Trigonal Cu3AgAl4O8 from first principles

This crystal was built from CuAlO2 (R-3m) by replacing 25% of the Cu by Ag in an ordered pattern.

We optimised the atoms and lattice with plane-wave HSE06 in our DFT code, keeping the symmetry. We then ran PBEsol+U (VASP; U = 4 eV on Cu d) on the result. For comparison we relaxed it with r2SCAN (our DFT code).

Computing times, on virtual CPUs of a shared AMD EPYC server
Method | k-points | One run
HSE06 (our DFT code) | 6×6×6 | 77 s on 6 CPUs
HSE06 (VASP) | 3×3×3 | not given
r2SCAN (our DFT code) | 6×6×6 | 59 s on 1 CPU
PBEsol+U (VASP) | 6×6×6 | not given
r2SCAN+D4 (our DFT code) | 6×6×6 | 26 s on 1 CPU
DD-PBE0 (VASP) | 3×3×3 | not given
PBEsol+DMFT (w2dynamics) | 8×8×8 | not given
One run is the wall time to compute the 16-atom cell from scratch, at fixed geometry with those k-points, plus any analysis of its bands, orbitals and charges, which differs between methods. One run of DD-PBE0 (VASP) leaves out the run for its permittivity. Semilocal runs correct the energies, forces and stresses of HSE06 (VASP) for a coarse k-mesh, and a single run's time leaves them out. DMFT's k-points and times are for primitive cells, which can have fewer atoms, and one run covers its bands and all the iterations of its loop.

The crystal is trigonal (R-3m). Its primitive cell in POSCAR format:
Cu3AgAl4O8
1.0
2.8625 4.958 0
-2.8625 4.958 0
-2.8625 -1.6527 5.7633
O Al Ag Cu
8 4 1 3
Direct
0.2339 0.8831 0.3508
0.2152 0.3924 0.3276
0.72 0.8876 0.3276
0.72 0.3924 0.3276
0.28 0.6076 0.6724
0.28 0.1124 0.6724
0.7848 0.6076 0.6724
0.7661 0.1169 0.6492
0.5 0.5 0.5
0.5 0 0.5
0 0.5 0.5
0 0 0.5
0 0 0
0 0.5 0
0.5 0 0
0.5 0.5 0

Al has 6 O at 1.86 to 1.94 Å.

Property | HSE06 | r2SCAN | PBEsol+U
Band gap (eV) | 3.27 | 2.04 | 2.00
Formation energy (eV/atom) | −2.138 | −2.250 | n/a
Volume per atom (Å³) | 10.22 | 10.17 | n/a
Harmonic-mean electron mass (m_e) | n/a | 0.665 | n/a
Harmonic-mean hole mass (m_e) | n/a | 1.06 | n/a

In HSE06 the gap is direct in this ordered cell; the valence edge is mainly Cu d. Dynamical mean-field theory (PBEsol+DMFT in w2dynamics; U = 9.4 eV and J = 0.98 eV on Cu d; a static U of 8 eV on O p) describes the paramagnet at 600 K. Such results depend on U and J, and a gap is typically 0.6 eV off. The paramagnet is an insulator, whose gap is set by a wide band with few states. It has a gap of about 2.9 eV and no large unscreened d moment.

At 0 K, PBEsol in our DFT code finds no imaginary vibration at the zone centre. Its HSE06 energy of mixing from CuAlO2 and AgAlO2 in the R-3m structure is +12 meV/atom.